Orthorhombic RbP3C5 from first principles

RbP3C5 was derived from CsB3C5 (Amm2; itself made from CsC8 by substitution) by replacing Cs by Rb, then replacing B by P.

Method
We optimised the atoms and lattice with plane-wave PBEsol in VASP, keeping the symmetry.

Computing times, on virtual CPUs of a shared server
Method | k-points | One run
PBEsol (VASP) | 5×7×7 | not given
r2SCAN (Quantum ESPRESSO) | 5×7×7 | 5.5 min on 4 CPUs
One run is the wall time to compute the 9-atom cell from scratch, at fixed geometry with those k-points, plus any analysis of its bands, orbitals and charges, which differs between methods.

A machine-learned potential finds that this structure, once disturbed, distorts and gains at least 133 meV per atom. The density of states is a broadened average over interpolated bands, and can be 20% or more from the value at the Fermi level itself. The formation energy's elemental references include diamond-cubic C and orthorhombic P.

Structure
The crystal is orthorhombic (Amm2). Its primitive cell in POSCAR format:
RbP3C5
1.0
5.8403 0 0
0 -2.7184 -5.3867
0 2.7184 -5.3867
P C Rb
3 5 1
Direct
0 0.1075 0.7393
0 0.7393 0.1075
0 0.321 0.321
0 0.7756 0.7756
0 0.3365 0.8379
0 0.8379 0.3365
0 0.1507 0.1507
0 0.6493 0.6493
0.5 0.0822 0.0822

Properties
Method | Formation energy (eV/atom) | Volume per atom (Å³) | Density of states at E_F (states/eV per atom)
PBEsol | 0.713 | 19.00 | 0.11

It has no band gap in PBEsol, and the states at the Fermi level are mainly C p and P p. The machine-learned potential MACE-MPA-0 has no result, as it relaxes the parent to another structure.

Stability
In PBEsol it is unstable against its elements.